Relaxed structures: Ti5Ge3

One point defect at a time was put into Ti5Ge3: Ti vacancy (8-fold site); Ge vacancy; N interstitial. The perfect cell has 32 atoms. Its lattice was held, and the atoms relaxed.

A neutral N interstitial in Ti5Ge3 (P63/mcm), 32-atom cell, relaxed in PBEsol:
{"group": "P-31m", "cell": {"a": 7.499, "c": 10.293}, "sites": [["Ge", "6k", 0, 0.3888, 0.6261], ["Ge", "6k", 0, 0.3991, 0.1266], ["N", "1a", 0, 0, 0], ["Ti", "2c", "1/3", "2/3", 0], ["Ti", "2d", "1/3", "2/3", 0.5], ["Ti", "4h", "1/3", "2/3", 0.2514], ["Ti", "6k", 0, 0.2351, 0.8807], ["Ti", "6k", 0, 0.25, 0.3749]]}
